Computed properties of V3CrB8 (P6/mmm)

This crystal was modelled from VB2 (P6/mmm) by replacing 25% of the V by Cr in an ordered pattern.

We optimised the atoms and lattice with plane-wave r2SCAN, keeping the symmetry. For comparison we relaxed it with the hybrid HSE06 and PBEsol.

Computing times, on virtual CPUs of a shared AMD EPYC server
Method | k-points | One run
r2SCAN | 11×7×7 | 69 s on 1 CPU
PBEsol | 11×7×7 | 46 s on 1 CPU
HSE06 | 10×7×7 | 85 s on 8 CPUs
PBEsol+DMFT (w2dynamics) | 16×10×10 | not given
One run is the wall time to compute the 12-atom cell from scratch, at fixed geometry with those k-points, plus any analysis of its bands, orbitals and charges, which differs between methods. DMFT's k-points and times are for primitive cells, which can have fewer atoms, and one run covers its bands and all the iterations of its loop.

r2SCAN tends to overstate a metal's moments. HSE06 tends to make a metal's bands too wide and its moments too large, so a GGA is often nearer to measurement. The density of states is a broadened average over interpolated bands, and can be 20% or more from the value at the Fermi level itself. Bulk V3CrB8 was computed with parallel spins. At its relaxed geometry under PBEsol, one antiparallel start ends within 15 meV per magnetic atom, so the true order is left open. That test may not hold for r2SCAN, which finds much larger moments.

data_V3CrB8
_symmetry_space_group_name_H-M 'P6/mmm'
_symmetry_Int_Tables_number 191
_cell_length_a 5.953
_cell_length_b 5.953
_cell_length_c 3.037
_cell_angle_alpha 90
_cell_angle_beta 90
_cell_angle_gamma 120
loop_
_atom_site_label
_atom_site_fract_x
_atom_site_fract_y
_atom_site_fract_z
B1 0.1662 0.3324 0.5
B2 0.3333 0.6667 0.5
Cr1 0 0 0
V1 0 0.5 0

Property | Method and value
Formation energy (eV/atom) | r2SCAN gives −0.665, HSE06 gives −0.671, PBEsol gives −0.697
Spin moment per atom (μB) | r2SCAN gives 0.07, HSE06 gives 0.09, PBEsol gives 0.06
Volume per atom (Å³) | r2SCAN gives 7.77, HSE06 gives 7.75, PBEsol gives 7.61
Bulk modulus (GPa) | PBEsol gives 289
Density of states within 0.4 eV of E_F (states/eV per atom) | r2SCAN gives 0.36, HSE06 gives 0.24, PBEsol gives 0.43
Shear modulus (GPa) | PBEsol gives 236

It has no band gap in r2SCAN, and the states at the Fermi level are mainly V d and Cr d. It has none in HSE06 either. Dynamical mean-field theory (PBEsol+DMFT in w2dynamics; U = 4.5 eV and J = 0.7 eV on Cr d; U = 4.9 eV and J = 0.64 eV on V d) describes the paramagnet at 600 K. Such results depend on U and J. The paramagnet is a metal whose quasiparticles are damped, so its mass enhancement is rough. It has a mass enhancement of 1.6 and unscreened d moments of up to 0.7 μB.

At 0 K, r2SCAN finds no imaginary vibration at the zone centre.